Relaxed structures: ZnPS3

In ZnPS3, a fraction x of the S atoms was replaced by Se. Every composition used one cell of 10 atoms with 6 of these sites, and the atoms and the lattice relaxed.

ZnPS3 (R-3), relaxed in LDA (GPAW):
{"group": "R-3", "cell": {"a": 5.849, "c": 18.729}, "sites": [["P", "6c", 0, 0, 0.4416], ["S", "18f", 0.0019, 0.6638, 0.5844], ["Zn", "6c", 0, 0, 0.1675]]}

ZnPS3 (R-3), relaxed in vdW-DF2 (VASP):
{"group": "R-3", "cell": {"a": 6.18, "c": 19.951}, "sites": [["P", "6c", 0, 0, 0.4432], ["S", "18f", 0.0019, 0.3254, 0.5831], ["Zn", "6c", 0, 0, 0.1675]]}

ZnPS3 (R-3), relaxed in r2SCAN+rVV10 (our DFT code):
{"group": "R-3", "cell": {"a": 5.946, "c": 19.303}, "sites": [["P", "6c", 0, 0, 0.4431], ["S", "18f", 0.001, 0.3316, 0.5827], ["Zn", "6c", 0, 0, 0.1671]]}

ZnPS3 (R-3), relaxed in PBEsol+D3(BJ) (SIESTA):
{"group": "R-3", "cell": {"a": 5.866, "c": 18.403}, "sites": [["P", "6c", 0, 0, 0.4403], ["S", "18f", 0.0034, 0.6735, 0.9213], ["Zn", "6c", 0, 0, 0.1681]]}

ZnPSeS2 (P-1), relaxed in rVV10 (our DFT code) (doubtful: the result may have an error that comes from the set-up or the analysis):
{"group": "P-1", "cell": {"a": 6.112, "b": 6.15, "c": 7.374, "alpha": 66.09, "beta": 66.49, "gamma": 61.14}, "sites": [["P", "2i", 0.4402, 0.4491, 0.6722], ["S", "2i", 0.0956, 0.4109, 0.75], ["S", "2i", 0.4218, 0.7458, 0.7479], ["Se", "2i", 0.2403, 0.9245, 0.2343], ["Zn", "2i", 0.1692, 0.174, 0.4908]]}

ZnPSeS2 (P-1), relaxed in r2SCAN+D3(BJ) (our DFT code) (doubtful: the result may have an error that comes from the set-up or the analysis):
{"group": "P-1", "cell": {"a": 6.018, "b": 6.032, "c": 7.333, "alpha": 66.25, "beta": 67.19, "gamma": 60.83}, "sites": [["P", "2i", 0.441, 0.4503, 0.6688], ["S", "2i", 0.0946, 0.4178, 0.7421], ["S", "2i", 0.4246, 0.7493, 0.7419], ["Se", "2i", 0.2416, 0.9252, 0.238], ["Zn", "2i", 0.1685, 0.1691, 0.4982]]}

ZnPSe2S (P-1), relaxed in LDA (GPAW) (doubtful: the result may have an error that comes from the set-up or the analysis):
{"group": "P-1", "cell": {"a": 6.019, "b": 6.083, "c": 7.279, "alpha": 90.81, "beta": 113.92, "gamma": 119.52}, "sites": [["P", "2i", 0.1221, 0.5576, 0.6717], ["S", "2i", 0.4989, 0.5844, 0.74], ["Se", "2i", 0.1667, 0.7577, 0.2379], ["Se", "2i", 0.1677, 0.9293, 0.7618], ["Zn", "2i", 0.3397, 0.1732, 0.5068]]}

ZnPSe2S (P-1), relaxed in r2SCAN+rVV10 (our DFT code) (doubtful: the result may have an error that comes from the set-up or the analysis):
{"group": "P-1", "cell": {"a": 6.116, "b": 6.19, "c": 7.495, "alpha": 90.7, "beta": 113.74, "gamma": 119.49}, "sites": [["P", "2i", 0.1182, 0.5556, 0.6671], ["S", "2i", 0.4879, 0.58, 0.7366], ["Se", "2i", 0.1656, 0.9217, 0.7555], ["Se", "2i", 0.1679, 0.753, 0.2449], ["Zn", "2i", 0.3365, 0.1712, 0.5028]]}

ZnPSe2S (P-1), relaxed in PBEsol+D3(BJ) (SIESTA) (doubtful: the result may have an error that comes from the set-up or the analysis):
{"group": "P-1", "cell": {"a": 6.049, "b": 6.122, "c": 7.222, "alpha": 90.75, "beta": 114.51, "gamma": 119.4}, "sites": [["P", "2i", 0.1265, 0.5587, 0.6749], ["S", "2i", 0.4918, 0.412, 0.2503], ["Se", "2i", 0.1593, 0.756, 0.2281], ["Se", "2i", 0.1729, 0.9331, 0.7702], ["Zn", "2i", 0.3417, 0.1737, 0.5078]]}

Zn2P2Se5S (P1), relaxed in rVV10 (our DFT code) (doubtful: the result may have an error that comes from the set-up or the analysis):
10
Lattice="3.2051 5.4818 -0.0036 -3.1643 5.4583 -0.0048 -0.0121 -3.6522 6.6271" pbc="T T T"
Se -1.024 1.745 1.594
Se 2.183 3.679 1.598
Se -1.089 5.488 1.612
P 0.025 3.633 2.169
Zn 0.034 7.287 3.265
Zn 0.008 0.016 3.415
P 0.036 3.594 4.431
S 1.054 1.886 4.945
Se -2.132 3.604 5.028
Se 1.049 5.505 5.037

Zn2P2Se5S (P1), relaxed in r2SCAN+D3(BJ) (our DFT code) (doubtful: the result may have an error that comes from the set-up or the analysis):
10
Lattice="3.1324 5.3795 -0.0079 -3.0996 5.3606 -0.0182 0 -3.5963 6.6338" pbc="T T T"
Se -1.031 1.729 1.633
Se 2.138 3.584 1.635
Se -1.044 5.395 1.644
P 0.023 3.564 2.188
Zn 0.017 7.156 3.309
Zn 0.007 0.007 3.359
P 0.041 3.525 4.403
S 1.032 1.823 4.891
Se -2.077 3.555 4.986
Se 1.056 5.382 4.99

ZnPSe3 (R-3), relaxed in rVV10 (our DFT code):
{"group": "R-3", "cell": {"a": 6.398, "c": 19.964}, "sites": [["P", "6c", 0, 0, 0.4432], ["Se", "18f", 0.0009, 0.3263, 0.9192], ["Zn", "6c", 0, 0, 0.1701]]}

ZnPSe3 (R-3), relaxed in r2SCAN+D3(BJ) (our DFT code):
{"group": "R-3", "cell": {"a": 6.269, "c": 19.965}, "sites": [["P", "6c", 0, 0, 0.4444], ["Se", "18f", 0.0022, 0.6633, 0.5838], ["Zn", "6c", 0, 0, 0.1676]]}

ZnPSe3 (R-3), relaxed in vdW-DF2 (VASP):
{"group": "R-3", "cell": {"a": 6.578, "c": 20.859}, "sites": [["P", "6c", 0, 0, 0.4446], ["Se", "18f", 0.0027, 0.3395, 0.7493], ["Zn", "6c", 0, 0, 0.1703]]}

ZnPSe3 (R-3), relaxed in r2SCAN+rVV10 (our DFT code):
{"group": "R-3", "cell": {"a": 6.277, "c": 20.016}, "sites": [["P", "6c", 0, 0, 0.4445], ["Se", "18f", 0.0021, 0.3389, 0.5836], ["Zn", "6c", 0, 0, 0.1675]]}

ZnPSe3 (R-3), relaxed in PBEsol+D3(BJ) (SIESTA):
{"group": "R-3", "cell": {"a": 6.222, "c": 19.121}, "sites": [["P", "6c", 0, 0, 0.4419], ["Se", "18f", 0.0055, 0.3484, 0.5886], ["Zn", "6c", 0, 0, 0.1688]]}
